Computed properties of Hf2ScCu3Al6 (C2/m)

This crystal was modelled from HfCuAl2 (P4/mmm) by replacing 33.3% of the Hf by Sc in an ordered pattern.

How was it computed?
The geometry is from r2SCAN (500 eV cutoff) under symmetry constraints. Values from the hybrid HSE06 and PBEsol follow a separate relaxation.

Computing times, on virtual CPUs of a shared AMD EPYC server
Method | k-points | One run
r2SCAN | 6×6×4 | 74 s on 1 CPU
PBEsol | 6×6×4 | 51 s on 1 CPU
r2SCAN+SOC | 6×6×4 | 88 s on 2 CPUs
HSE06 | 6×6×4 | 60 s on 6 CPUs
One run is the wall time to compute the 12-atom cell from scratch, at fixed geometry with those k-points, plus any analysis of its bands, orbitals and charges, which differs between methods.

HSE06 tends to make a metal's bands too wide and its moments too large, so a GGA is often nearer to measurement. The density of states is a broadened average over interpolated bands, and can be 20% or more from the value at the Fermi level itself.

What does the calculation predict?
Property | r2SCAN | HSE06 | PBEsol
Formation energy (eV/atom) | −0.389 | −0.390 | −0.375
Volume per atom (Å³) | 15.93 | 16.22 | 15.72
Bulk modulus (GPa) | n/a | n/a | 115
Density of states within 0.4 eV of E_F (states/eV per atom) | 0.37 | 0.30 | 0.41
Shear modulus (GPa) | n/a | n/a | 77

It has no band gap in r2SCAN. It has none in HSE06 either.

What is known of its stability?
At 0 K, r2SCAN finds no imaginary vibration at the zone centre. Its r2SCAN energy of mixing from HfCuAl2 and ScCuAl2 in the P4/mmm structure is −3 meV/atom.

Where are the atoms?
The crystal is monoclinic (C2/m). Its primitive cell in extended XYZ format, in Å:
12
Lattice="3.9996 -0.0042 3.9683 -0.0042 3.9996 3.9683 -4.0097 -4.0097 3.9829" pbc="T T T"
Al -0.002 2 1.984
Al -0.007 1.99 5.956
Al -0.008 -2.004 5.964
Al 2 -0.002 1.984
Al 1.99 -0.007 5.956
Al -2.004 -0.008 5.964
Cu -2.006 -2.006 3.974
Cu 1.998 1.998 3.968
Cu 1.992 1.992 7.946
Sc 0 0 0
Hf -0.004 -0.004 3.957
Hf -0.01 -0.01 7.962